Relaxed structures: OsGa2

In OsGa2, one Ga atom in 24 was replaced by Al or Cd. All runs used one cell of 36 atoms, in which the atoms and the lattice relaxed.

OsGa2 (Fddd), relaxed in HISS+SOC:
{"group": "Fddd", "origin": 2, "cell": {"a": 4.685, "b": 8.206, "c": 8.663}, "sites": [["Ga", "16f", 0.125, 0.292, 0.125], ["Os", "8b", 0.125, 0.125, 0.625]]}

OsGa2 (Fddd), relaxed in HSE06:
{"group": "Fddd", "origin": 2, "cell": {"a": 4.718, "b": 8.238, "c": 8.708}, "sites": [["Ga", "16f", 0.125, 0.2927, 0.125], ["Os", "8b", 0.125, 0.125, 0.625]]}

Al substituting for Ga in OsGa2 (Fddd), 1 in 24, relaxed in r2SCAN:
36
Lattice="0 8.2445 0 7.0726 0 4.3568 7.0722 0 -4.3561" pbc="T T T"
Os 7.071 4.129 -4.354
Al 8.251 0.66 -2.178
Os 5.913 2.051 -2.18
Os 10.589 2.051 -2.175
Ga 3.535 3.444 -2.178
Ga 8.251 3.425 -2.178
Ga 5.896 4.806 -2.177
Os 3.539 6.183 -2.178
Os 8.251 6.204 -2.178
Ga 5.895 7.571 -2.175
Os 2.354 0.006 -0.005
Os 7.076 0.006 0.005
Ga 0.008 1.379 -0.001
Ga 4.715 1.381 0
Ga 9.422 1.379 0.002
Ga 2.353 2.737 0.002
Ga 7.077 2.737 -0.002
Ga 11.787 2.736 0.001
Os 4.715 4.117 0
Os 9.431 4.129 -0.001
Ga 2.356 5.501 -0.001
Ga 7.074 5.501 0.002
Ga 11.787 5.5 0.001
Ga 4.715 6.866 0
Ga 9.433 6.872 0
Ga 14.142 6.872 0.001
Os 11.787 8.24 0.001
Ga 5.892 0.683 2.183
Ga 10.61 0.683 2.175
Os 8.251 2.066 2.179
Ga 5.895 3.444 2.178
Ga 3.534 4.806 2.178
Ga 8.251 4.804 2.179
Os 5.891 6.183 2.178
Ga 3.534 7.571 2.176
Ga 8.251 7.561 2.179

Al substituting for Ga in OsGa2 (Fddd), 1 in 24, relaxed in PBEsol:
36
Lattice="0 8.1986 0 7.0657 0 4.3515 7.0655 0 -4.3511" pbc="T T T"
Os 7.064 4.105 -4.35
Al 8.243 0.66 -2.175
Os 5.906 2.04 -2.178
Os 10.58 2.04 -2.173
Ga 3.532 3.424 -2.175
Ga 8.243 3.412 -2.175
Ga 5.889 4.778 -2.175
Os 3.536 6.148 -2.175
Os 8.243 6.167 -2.175
Ga 5.89 7.527 -2.173
Os 2.352 0.005 -0.005
Os 7.069 0.005 0.005
Ga 0.007 1.371 -0.002
Ga 4.71 1.374 0
Ga 9.414 1.371 0.002
Ga 2.351 2.722 0.002
Ga 7.07 2.722 -0.002
Ga 11.776 2.721 0
Os 4.71 4.095 0
Os 9.422 4.105 -0.001
Ga 2.354 5.471 -0.001
Ga 7.067 5.471 0.001
Ga 11.776 5.469 0
Ga 4.71 6.828 0
Ga 9.424 6.833 0
Ga 14.128 6.833 0.001
Os 11.776 8.194 0
Ga 5.886 0.678 2.179
Ga 10.6 0.678 2.172
Os 8.243 2.054 2.176
Ga 5.889 3.424 2.175
Ga 3.531 4.778 2.175
Ga 8.243 4.777 2.176
Os 5.885 6.148 2.176
Ga 3.531 7.527 2.173
Ga 8.243 7.518 2.176

Al substituting for Ga in OsGa2 (Fddd), 1 in 24, relaxed in HISS+SOC:
36
Lattice="0 8.1939 0 7.0249 0 4.3344 7.0246 0 -4.3339" pbc="T T T"
Os 7.023 4.103 -4.333
Al 8.195 0.656 -2.167
Os 5.872 2.039 -2.169
Os 10.519 2.039 -2.164
Ga 3.511 3.42 -2.166
Ga 8.195 3.4 -2.167
Ga 5.856 4.778 -2.166
Os 3.515 6.145 -2.166
Os 8.195 6.165 -2.167
Ga 5.854 7.521 -2.165
Os 2.338 0.006 -0.003
Os 7.029 0.006 0.003
Ga 0.008 1.367 0
Ga 4.683 1.37 0
Ga 9.358 1.367 0.001
Ga 2.338 2.723 0.002
Ga 7.029 2.723 -0.002
Ga 11.708 2.723 0
Os 4.683 4.093 0
Os 9.368 4.103 -0.001
Ga 2.34 5.464 -0.001
Ga 7.027 5.464 0.001
Ga 11.708 5.464 0
Ga 4.683 6.827 0
Ga 9.369 6.833 0
Ga 14.047 6.833 0.001
Os 11.708 8.191 0
Ga 5.853 0.682 2.171
Ga 10.538 0.682 2.163
Os 8.196 2.053 2.167
Ga 5.855 3.42 2.167
Ga 3.51 4.778 2.167
Ga 8.196 4.778 2.167
Os 5.851 6.145 2.166
Ga 3.512 7.521 2.165
Ga 8.196 7.512 2.167

Al substituting for Ga in OsGa2 (Fddd), 1 in 24, relaxed in HSE06:
36
Lattice="0 8.2267 0 7.0734 0 4.3578 7.0725 0 -4.3564" pbc="T T T"
Os 7.071 4.119 -4.355
Al 8.252 0.656 -2.178
Os 5.913 2.047 -2.18
Os 10.59 2.047 -2.175
Ga 3.535 3.439 -2.178
Ga 8.252 3.421 -2.178
Ga 5.896 4.792 -2.177
Os 3.539 6.17 -2.177
Os 8.252 6.191 -2.178
Ga 5.895 7.556 -2.176
Os 2.353 0.007 -0.002
Os 7.078 0.007 0.003
Ga 0.008 1.377 0
Ga 4.715 1.381 0
Ga 9.422 1.377 0.001
Ga 2.354 2.729 0.002
Ga 7.076 2.729 -0.001
Ga 11.788 2.727 0.001
Os 4.715 4.109 0
Os 9.432 4.119 -0.001
Ga 2.355 5.492 -0.001
Ga 7.075 5.492 0.002
Ga 11.788 5.49 0.001
Ga 4.715 6.849 0
Ga 9.434 6.854 0.001
Ga 14.143 6.854 0.002
Os 11.788 8.223 0.001
Ga 5.894 0.679 2.183
Ga 10.61 0.679 2.176
Os 8.252 2.062 2.179
Ga 5.895 3.439 2.179
Ga 3.535 4.792 2.178
Ga 8.252 4.791 2.179
Os 5.891 6.17 2.178
Ga 8.252 7.548 2.179
Ga 3.535 7.556 2.177

Cd substituting for Ga in OsGa2 (Fddd), 1 in 24, relaxed in r2SCAN:
36
Lattice="0 8.2751 0 7.1073 0 4.3537 7.1269 0 -4.3856" pbc="T T T"
Cd 8.308 0.699 -2.203
Os 5.85 2.103 -2.202
Ga 8.308 3.483 -2.203
Ga 5.923 4.812 -2.201
Os 8.308 6.139 -2.203
Ga 5.941 7.589 -2.186
Os 2.433 8.241 -0.088
Ga 4.745 1.373 -0.011
Ga 9.522 1.425 0
Ga 2.374 2.717 0.013
Ga 7.116 2.717 -0.034
Ga 11.862 2.803 -0.027
Os 0.01 4.141 0
Os 4.745 4.142 -0.011
Os 9.479 4.141 -0.021
Ga 2.385 5.513 -0.009
Ga 7.104 5.513 -0.012
Ga 11.862 5.555 -0.027
Ga 0.02 6.898 0.012
Ga 4.745 6.878 -0.011
Ga 9.47 6.898 -0.033
Os 11.862 8.273 -0.027
Os 7.056 8.241 0.066
Ga 10.685 0.686 2.145
Os 10.666 6.193 2.145
Ga 5.912 0.686 2.188
Os 3.639 2.103 2.18
Os 8.298 2.075 2.166
Ga 5.944 3.457 2.163
Ga 10.653 3.457 2.169
Ga 3.567 4.812 2.18
Ga 8.298 4.816 2.166
Os 5.931 6.193 2.187
Ga 3.548 7.589 2.164
Ga 8.298 7.579 2.166
Ga 7.074 1.425 4.333

Cd substituting for Ga in OsGa2 (Fddd), 1 in 24, relaxed in PBEsol:
36
Lattice="0 8.2234 0 7.0937 0 4.3515 7.1124 0 -4.3821" pbc="T T T"
Cd 8.292 0.693 -2.201
Os 5.843 2.089 -2.2
Ga 8.292 3.45 -2.201
Ga 5.912 4.786 -2.199
Os 8.292 6.101 -2.201
Ga 5.931 7.544 -2.183
Os 2.426 8.19 -0.086
Ga 4.735 1.362 -0.01
Ga 9.498 1.41 -0.004
Ga 2.371 2.703 0.01
Ga 7.099 2.703 -0.03
Ga 11.838 2.782 -0.025
Os 0.01 4.117 0.001
Os 4.735 4.115 -0.01
Os 9.461 4.117 -0.021
Ga 2.379 5.475 -0.008
Ga 7.091 5.475 -0.012
Ga 11.838 5.515 -0.025
Ga 4.735 6.837 -0.01
Ga 0.018 6.856 0.012
Ga 9.453 6.856 -0.032
Os 11.838 8.222 -0.025
Os 7.045 8.19 0.066
Ga 10.663 0.685 2.143
Os 10.645 6.156 2.146
Ga 5.902 0.685 2.188
Os 3.627 2.089 2.179
Os 8.282 2.062 2.166
Ga 5.932 3.436 2.164
Ga 10.633 3.436 2.167
Ga 3.559 4.786 2.179
Ga 8.282 4.789 2.166
Os 5.92 6.156 2.185
Ga 3.54 7.544 2.162
Ga 8.282 7.531 2.166
Ga 7.066 1.41 4.335

Cd substituting for Ga in OsGa2 (Fddd), 1 in 24, relaxed in HSE06:
36
Lattice="0 8.2491 0 7.1061 0 4.357 7.1276 0 -4.392" pbc="T T T"
Cd 8.308 0.696 -2.208
Os 5.851 2.096 -2.206
Ga 8.308 3.474 -2.208
Ga 5.923 4.793 -2.206
Os 8.308 6.119 -2.208
Ga 5.942 7.568 -2.189
Os 2.431 8.217 -0.087
Os 11.861 0.001 -0.029
Ga 4.745 1.373 -0.012
Ga 9.519 1.42 -0.003
Ga 2.375 2.708 0.01
Ga 7.114 2.708 -0.034
Ga 11.861 2.788 -0.029
Os 0.013 4.126 0
Os 4.745 4.131 -0.012
Os 9.476 4.126 -0.023
Ga 2.386 5.5 -0.01
Ga 7.103 5.5 -0.013
Ga 11.861 5.54 -0.029
Ga 0.019 6.872 0.011
Ga 4.745 6.858 -0.012
Ga 9.47 6.872 -0.035
Os 7.058 8.217 0.063
Ga 10.684 0.68 2.147
Os 10.666 6.173 2.144
Ga 5.911 0.68 2.187
Os 3.638 2.096 2.182
Os 8.298 2.068 2.167
Ga 5.941 3.449 2.166
Ga 10.654 3.449 2.168
Ga 3.566 4.793 2.183
Ga 8.298 4.797 2.167
Os 5.929 6.173 2.189
Ga 3.547 7.568 2.165
Ga 8.298 7.558 2.167
Ga 7.076 1.42 4.337
